Relaxed structures: Mo2BC

Biaxial strain was applied to Mo2BC in the (001) plane. Positive strain is tensile. The atoms and the rest of the lattice relaxed, so that the only stress is the imposed one.

Mo2BC (I-4m2), -2% biaxial strain in the (001) plane, relaxed in PBEsol (Quantum ESPRESSO):
{"group": "I-4m2", "cell": {"a": 3.038, "c": 17.16}, "sites": [["B", "4e", 0, 0, 0.3442], ["C", "4f", 0, 0.5, 0.0988], ["Mo", "4e", 0, 0, 0.1988], ["Mo", "4f", 0, 0.5, 0.5571]]}

Mo2BC (I-4m2), -1% biaxial strain in the (001) plane, relaxed in PBEsol (Quantum ESPRESSO):
{"group": "I-4m2", "cell": {"a": 3.069, "c": 16.636}, "sites": [["B", "4e", 0, 0, 0.1558], ["C", "4f", 0, 0.5, 0.5938], ["Mo", "4e", 0, 0, 0.304], ["Mo", "4f", 0, 0.5, 0.0549]]}

Mo2BC (I-4m2), +1% biaxial strain in the (001) plane, relaxed in PBEsol (Quantum ESPRESSO):
{"group": "I-4m2", "cell": {"a": 3.131, "c": 16.252}, "sites": [["B", "4e", 0, 0, 0.156], ["C", "4f", 0, 0.5, 0.5924], ["Mo", "4e", 0, 0, 0.3052], ["Mo", "4f", 0, 0.5, 0.0535]]}

Mo2BC (I-4m2), +2% biaxial strain in the (001) plane, relaxed in PBEsol (Quantum ESPRESSO):
{"group": "I-4m2", "cell": {"a": 3.162, "c": 16.115}, "sites": [["B", "4e", 0, 0, 0.3439], ["C", "4f", 0, 0.5, 0.0922], ["Mo", "4e", 0, 0, 0.1946], ["Mo", "4f", 0, 0.5, 0.5533]]}

Mo2BC (I-4m2), +2% biaxial strain in the (001) plane, other dimensions held, relaxed in PBEsol (Quantum ESPRESSO):
{"group": "I-4m2", "cell": {"a": 3.162, "c": 16.415}, "sites": [["B", "4e", 0, 0, 0.3438], ["C", "4f", 0, 0.5, 0.0925], ["Mo", "4e", 0, 0, 0.1943], ["Mo", "4f", 0, 0.5, 0.5537]]}
